Relaxed structures: CsCdCl3

In CsCdCl3, every Cd atom was replaced by Mg or Ca. Each began in the structure of CsCdCl3, and the atoms and the lattice relaxed within its symmetry.

CsCdCl3 (Pm-3m), relaxed in HSE06 (VASP):
{"group": "Pm-3m", "cell": {"a": 5.287}, "sites": [["Cd", "1b", 0.5, 0.5, 0.5], ["Cl", "3c", 0, 0.5, 0.5], ["Cs", "1a", 0, 0, 0]]}

CsCdCl3 (Pm-3m), relaxed in PBEsol+D3(BJ) (Quantum ESPRESSO):
{"group": "Pm-3m", "cell": {"a": 5.15}, "sites": [["Cd", "1b", 0.5, 0.5, 0.5], ["Cl", "3c", 0, 0.5, 0.5], ["Cs", "1a", 0, 0, 0]]}

CsCdCl3 (Pm-3m), relaxed in MS-PBEl (VASP):
{"group": "Pm-3m", "cell": {"a": 5.358}, "sites": [["Cd", "1b", 0.5, 0.5, 0.5], ["Cl", "3c", 0, 0.5, 0.5], ["Cs", "1a", 0, 0, 0]]}

CsCdCl3 (Pm-3m), relaxed in B3PW91 (VASP):
{"group": "Pm-3m", "cell": {"a": 5.304}, "sites": [["Cd", "1b", 0.5, 0.5, 0.5], ["Cl", "3c", 0, 0.5, 0.5], ["Cs", "1a", 0, 0, 0]]}

CsMgCl3 (Pm-3m), relaxed in PBEsol (GPAW):
{"group": "Pm-3m", "cell": {"a": 5.029}, "sites": [["Cl", "3c", 0, 0.5, 0.5], ["Cs", "1a", 0, 0, 0], ["Mg", "1b", 0.5, 0.5, 0.5]]}

CsMgCl3 (Pm-3m), relaxed in PBEsol+D3(BJ) (Quantum ESPRESSO):
{"group": "Pm-3m", "cell": {"a": 4.964}, "sites": [["Cl", "3c", 0, 0.5, 0.5], ["Cs", "1a", 0, 0, 0], ["Mg", "1b", 0.5, 0.5, 0.5]]}

CsMgCl3 (Pm-3m), relaxed in MS-PBEl (VASP):
{"group": "Pm-3m", "cell": {"a": 5.165}, "sites": [["Cl", "3c", 0, 0.5, 0.5], ["Cs", "1a", 0, 0, 0], ["Mg", "1b", 0.5, 0.5, 0.5]]}

CsMgCl3 (Pm-3m), relaxed in B3PW91 (VASP):
{"group": "Pm-3m", "cell": {"a": 5.105}, "sites": [["Cl", "3c", 0, 0.5, 0.5], ["Cs", "1a", 0, 0, 0], ["Mg", "1b", 0.5, 0.5, 0.5]]}

CsCaCl3 (Pm-3m), relaxed in HSE06 (VASP):
{"group": "Pm-3m", "cell": {"a": 5.444}, "sites": [["Ca", "1b", 0.5, 0.5, 0.5], ["Cl", "3c", 0, 0.5, 0.5], ["Cs", "1a", 0, 0, 0]]}

CsCaCl3 (Pm-3m), relaxed in PBEsol (GPAW):
{"group": "Pm-3m", "cell": {"a": 5.353}, "sites": [["Ca", "1b", 0.5, 0.5, 0.5], ["Cl", "3c", 0, 0.5, 0.5], ["Cs", "1a", 0, 0, 0]]}

CsCaCl3 (Pm-3m), relaxed in PBEsol+D3(BJ) (Quantum ESPRESSO):
{"group": "Pm-3m", "cell": {"a": 5.279}, "sites": [["Ca", "1b", 0.5, 0.5, 0.5], ["Cl", "3c", 0, 0.5, 0.5], ["Cs", "1a", 0, 0, 0]]}

CsCaCl3 (Pm-3m), relaxed in MS-PBEl (VASP):
{"group": "Pm-3m", "cell": {"a": 5.535}, "sites": [["Ca", "1b", 0.5, 0.5, 0.5], ["Cl", "3c", 0, 0.5, 0.5], ["Cs", "1a", 0, 0, 0]]}

CsCaCl3 (Pm-3m), relaxed in B3PW91 (VASP):
{"group": "Pm-3m", "cell": {"a": 5.461}, "sites": [["Ca", "1b", 0.5, 0.5, 0.5], ["Cl", "3c", 0, 0.5, 0.5], ["Cs", "1a", 0, 0, 0]]}

CsMgCl3 (Pm-3m), held on the lattice of CsCdCl3, relaxed in HSE06 (VASP):
{"group": "Pm-3m", "cell": {"a": 5.287}, "sites": [["Cl", "3c", 0, 0.5, 0.5], ["Cs", "1a", 0, 0, 0], ["Mg", "1b", 0.5, 0.5, 0.5]]}

CsMgCl3 (Pm-3m), held on the lattice of CsCdCl3, relaxed in PBEsol (GPAW):
{"group": "Pm-3m", "cell": {"a": 5.196}, "sites": [["Cl", "3c", 0, 0.5, 0.5], ["Cs", "1a", 0, 0, 0], ["Mg", "1b", 0.5, 0.5, 0.5]]}

CsMgCl3 (Pm-3m), held on the lattice of CsCdCl3, relaxed in PBEsol+D3(BJ) (Quantum ESPRESSO):
{"group": "Pm-3m", "cell": {"a": 5.15}, "sites": [["Cl", "3c", 0, 0.5, 0.5], ["Cs", "1a", 0, 0, 0], ["Mg", "1b", 0.5, 0.5, 0.5]]}

CsMgCl3 (Pm-3m), held on the lattice of CsCdCl3, relaxed in MS-PBEl (VASP):
{"group": "Pm-3m", "cell": {"a": 5.358}, "sites": [["Cl", "3c", 0, 0.5, 0.5], ["Cs", "1a", 0, 0, 0], ["Mg", "1b", 0.5, 0.5, 0.5]]}

CsMgCl3 (Pm-3m), held on the lattice of CsCdCl3, relaxed in B3PW91 (VASP):
{"group": "Pm-3m", "cell": {"a": 5.304}, "sites": [["Cl", "3c", 0, 0.5, 0.5], ["Cs", "1a", 0, 0, 0], ["Mg", "1b", 0.5, 0.5, 0.5]]}
